Relaxed structures: CdIn2O4

One point defect at a time was put into CdIn2O4: Ti interstitial; Na interstitial; Zn interstitial. The perfect cell has 28 atoms. Its lattice was held, and the atoms relaxed.

CdIn2O4 (Fd-3m), relaxed in PBEsol (our DFT code):
{"group": "Fd-3m", "origin": 2, "cell": {"a": 9.191}, "sites": [["Cd", "8a", 0.125, 0.125, 0.125], ["In", "16d", 0, 0, 0.5], ["O", "32e", 0.0127, 0.0127, 0.7373]]}

CdIn2O4 (Fd-3m), relaxed in optB86b-vdW (VASP):
{"group": "Fd-3m", "origin": 2, "cell": {"a": 9.26}, "sites": [["Cd", "8b", 0.125, 0.125, 0.625], ["In", "16c", 0, 0, 0], ["O", "32e", 0.013, 0.013, 0.237]]}

A neutral Na interstitial in CdIn2O4 (Fd-3m), 28-atom cell, relaxed in PBEsol (our DFT code):
29
Lattice="-4.5955 0 4.5955 -4.5955 0 -4.5955 0 -9.1909 0" pbc="T T T"
O -5.574 -8.136 -3.531
In -5.664 -1.127 -3.464
In -3.435 -8.011 -3.43
O -5.768 -3.329 -3.356
Cd -6.857 -6.893 -2.292
O -5.766 -1.276 -1.286
Na -3.008 -1.284 -1.294
O -3.319 -8.025 -1.227
In -5.659 -3.487 -1.2
O -7.837 -3.32 -1.231
In -7.982 -1.115 -1.202
In -3.425 -5.816 -1.136
O -3.486 -3.577 -1.083
O -8.086 -8.138 -1.005
O -5.572 -5.666 -1.043
Cd -4.752 -9.134 0.14
O -3.5 -5.636 1.026
O -5.494 -3.619 0.965
O -8.068 -1.053 1.042
In -5.676 -5.773 1.124
In -3.36 -3.463 1.148
O -3.266 -1.263 1.177
O -5.893 -7.885 1.341
O -7.886 -5.789 1.263
Cd -7.501 -3.148 1.428
O -5.868 -5.909 3.291
In -5.686 -8.046 3.494
O -5.499 -0.985 3.584
Cd -4.657 -4.664 4.461

A neutral Zn interstitial in CdIn2O4 (Fd-3m), 28-atom cell, relaxed in PBEsol (our DFT code):
29
Lattice="-4.5955 0 4.5955 -4.5955 0 -4.5955 0 -9.1909 0" pbc="T T T"
Cd -4.468 -4.682 -4.43
O -3.653 -1.009 -3.557
Zn -3.154 -1.43 -1.759
O -3.328 -7.983 -1.31
O -5.865 -1.276 -1.305
In -3.418 -5.785 -1.189
In -5.788 -3.46 -1.236
O -3.531 -3.365 -1.156
O -5.573 -5.619 -1.139
O -1.239 -1.055 -1.09
Cd -4.661 -9.174 0.034
O -3.5 -5.62 0.945
O -5.572 -3.64 0.887
O -1.048 -8.117 0.969
In -5.661 -5.813 1.036
In -3.419 -3.444 1.049
In -8.066 -8.025 1.097
In -1.245 -1.074 1.119
O -5.883 -7.933 1.247
O -1.27 -3.29 1.173
O -7.815 -5.903 1.273
O -3.388 -1.269 1.272
Cd -2.311 -6.899 2.272
Cd -5.91 -3.281 2.959
O -5.817 -5.763 3.269
O -3.422 -3.331 3.272
In -5.74 -7.99 3.409
In -3.45 -1.151 3.448
O -3.585 -8.188 3.525

A neutral Zn interstitial in CdIn2O4 (Fd-3m), 28-atom cell, relaxed in optB86b-vdW (VASP):
29
Lattice="-4.6302 0 4.6302 -4.6302 0 -4.6302 0 -9.2604 0" pbc="T T T"
Cd -4.492 -4.716 -4.452
O -3.679 -1.021 -3.591
Zn -3.173 -1.447 -1.779
O -3.352 -8.041 -1.317
In -5.836 -3.487 -1.25
O -5.913 -1.288 -1.323
In -3.441 -5.828 -1.195
O -3.566 -3.399 -1.169
O -5.612 -5.66 -1.146
O -1.242 -1.055 -1.099
Cd -4.704 -9.244 0.034
O -5.623 -3.663 0.887
O -1.051 -8.18 0.978
In -5.702 -5.854 1.046
O -3.529 -5.656 0.953
In -8.125 -8.09 1.109
In -3.453 -3.466 1.052
In -1.254 -1.081 1.124
O -1.288 -3.311 1.176
O -5.93 -7.987 1.264
O -7.865 -5.955 1.291
O -3.412 -1.28 1.279
Cd -2.33 -6.951 2.292
Cd -5.953 -3.309 2.987
O -5.857 -5.807 3.297
O -3.448 -3.357 3.29
In -5.782 -8.047 3.439
In -3.478 -1.16 3.471
O -3.613 -8.251 3.558
